Computed properties of V3Se3S (Cm)

V3Se3S was built from V3Se4 (C2/m) by replacing 25% of the Se by S in an ordered pattern.

Method
r2SCAN: meta-GGA DFT (VASP), gave the structure
PBEsol: plane-wave DFT (Quantum ESPRESSO), relaxed for itself
MACE-MPA-0: machine-learned potential, relaxed for itself

Computing times, on virtual CPUs of a shared AMD EPYC server
Method | k-points | One run
r2SCAN (VASP) | 11×7×11 | not given
r2SCAN (GPAW) | 11×7×11 | 23 min on 8 CPUs
PBEsol (Quantum ESPRESSO) | 11×7×11 | not given
MS-PBEl (VASP) | 11×7×11 | not given
MACE-MPA-0 | n/a | under 1 s on 1 CPU
PBEsol+DMFT (w2dynamics) | 10×6×10 | not given
One run is the wall time to compute the 7-atom cell from scratch, at fixed geometry with those k-points, plus any analysis of its bands, orbitals and charges, which differs between methods. DMFT's k-points and times are for primitive cells, which can have fewer atoms, and one run covers its bands and all the iterations of its loop.

r2SCAN tends to overstate a metal's moments. The formation energy's elemental references include the S8 molecule. The density of states is a broadened average over interpolated bands, and can be 20% or more from the value at the Fermi level itself. The spins were started parallel, and another order may lie lower.

Structure
The crystal is monoclinic (Cm). Its primitive cell in POSCAR format:
V3Se3S
1.0
0 3.6475 0
-2.8125 0 5.6562
6.5651 -1.8237 -0.1179
V S Se
3 1 3
Direct
0.0017 0.0132 0.0035
0.2582 0.2934 0.5164
0.7348 0.6962 0.4696
0.1226 0.4474 0.2453
0.8859 0.5517 0.7718
0.3629 0.0236 0.7258
0.6338 0.9746 0.2676

Properties
Formation energy (eV/atom): r2SCAN gives −1.084, PBEsol gives −0.877, MACE-MPA-0 gives −0.784
Spin moment per atom (μB): r2SCAN gives 1.00, PBEsol gives 0.27
Volume per atom (Å³): r2SCAN gives 19.18, PBEsol gives 16.50, MACE-MPA-0 gives 17.64
Bulk modulus (GPa): MACE-MPA-0 gives 64
Density of states within 0.4 eV of E_F (states/eV per atom): r2SCAN gives 0.46, PBEsol gives 0.58

It has no band gap in r2SCAN, and the states at the Fermi level are mainly V d. Dynamical mean-field theory (PBEsol+DMFT in w2dynamics; U = 4.9 eV and J = 0.64 eV on V d; a static U of 3 eV on S p and 3 eV on Se p) describes the paramagnet at 600 K. Such results depend on U and J, and some true Mott insulators stay metals. The paramagnet is a bad metal, in which d electrons of V scatter too strongly to form quasiparticles, so it has no mass enhancement. It has unscreened d moments of up to 2.4 μB.

Stability
At 0 K, MACE-MPA-0 finds no imaginary vibration in a supercell of 14 atoms.